Relaxed structures: Al2O3

Films of Al2O3 with (100) faces were cut to different thicknesses. Each has the bulk's composition, and bare surfaces. The in-plane lattice was held at the bulk's, and all atoms relaxed.

The (100) surface of Al2O3 (Pbcn), 3.5 Å film, relaxed in PBE:
10
Lattice="4.8476 0 0 0 4.9878 0 0 0 15.1839" pbc="T T F"
O 2.87 1.83 6.475
O 1.978 4.324 6.475
Al 3.507 0.167 6.996
Al 1.341 2.661 6.996
O 0.256 1.247 7.592
O 4.591 3.741 7.592
Al 3.507 2.327 8.188
Al 1.341 4.821 8.188
O 2.87 0.664 8.709
O 1.978 3.158 8.709

The (100) surface of Al2O3 (Pbcn), 7.1 Å film, relaxed in PBE:
20
Lattice="4.8476 0 0 0 4.9878 0 0 0 18.7293" pbc="T T F"
O 2.843 1.84 6.61
O 2.004 4.334 6.61
Al 3.52 0.203 6.982
Al 1.328 2.697 6.982
O 0.244 1.283 7.441
O 4.603 3.776 7.441
Al 3.637 2.393 8.295
Al 1.21 4.887 8.295
O 2.966 0.516 8.79
O 1.882 3.01 8.79
O 0.542 0.516 9.94
O 4.306 3.01 9.94
Al 1.213 2.393 10.434
Al 3.634 4.887 10.434
O 2.668 1.283 11.289
O 2.179 3.776 11.289
Al 1.096 0.203 11.747
Al 3.752 2.697 11.747
O 0.42 1.84 12.119
O 4.428 4.334 12.119

The (100) surface of Al2O3 (Pbcn), 10.6 Å film, relaxed in PBE:
30
Lattice="4.8476 0 0 0 4.9878 0 0 0 22.2747" pbc="T T F"
O 2.864 1.817 6.575
O 1.983 4.311 6.575
Al 3.502 0.171 6.958
Al 1.345 2.665 6.958
O 0.25 1.261 7.465
O 4.598 3.755 7.465
Al 3.652 2.359 8.306
Al 1.196 4.853 8.306
O 2.954 0.479 8.742
O 1.893 2.973 8.742
O 0.51 0.517 10.014
O 4.338 3.011 10.014
Al 1.224 2.341 10.377
Al 3.624 4.835 10.377
O 2.658 1.247 11.137
O 2.189 3.741 11.137
Al 1.224 0.153 11.898
Al 3.624 2.647 11.898
O 0.51 1.977 12.26
O 4.338 4.471 12.26
O 2.954 2.015 13.533
O 1.893 4.509 13.533
Al 3.652 0.135 13.969
Al 1.196 2.629 13.969
O 0.25 1.232 14.81
O 4.598 3.726 14.81
Al 3.502 2.323 15.317
Al 1.345 4.816 15.317
O 2.864 0.677 15.7
O 1.983 3.171 15.7

The (100) surface of Al2O3 (Pbcn), 14.2 Å film, relaxed in PBE:
40
Lattice="4.8476 0 0 0 4.9878 0 0 0 25.8202" pbc="T T F"
O 2.861 1.836 6.579
O 1.987 4.33 6.579
Al 3.506 0.192 6.959
Al 1.342 2.686 6.959
O 0.249 1.28 7.459
O 4.599 3.774 7.459
Al 3.649 2.38 8.304
Al 1.199 4.874 8.304
O 2.958 0.498 8.747
O 1.889 2.992 8.747
O 0.522 0.528 10.001
O 4.325 3.022 10.001
Al 1.21 2.35 10.373
Al 3.637 4.844 10.373
O 2.661 1.25 11.163
O 2.186 3.743 11.163
Al 1.236 0.161 11.914
Al 3.612 2.655 11.914
O 0.504 1.995 12.214
O 4.344 4.489 12.214
O 2.928 1.995 13.606
O 1.92 4.489 13.606
Al 3.66 0.161 13.906
Al 1.188 2.655 13.906
O 0.237 1.25 14.658
O 4.61 3.743 14.658
Al 3.634 2.35 15.447
Al 1.214 4.844 15.447
O 2.946 0.528 15.819
O 1.901 3.022 15.819
O 0.535 0.498 17.073
O 4.313 2.992 17.073
Al 1.225 2.38 17.517
Al 3.623 4.874 17.517
O 2.673 1.28 18.362
O 2.175 3.774 18.362
Al 1.082 0.192 18.861
Al 3.766 2.686 18.861
O 0.437 1.836 19.241
O 4.411 4.33 19.241
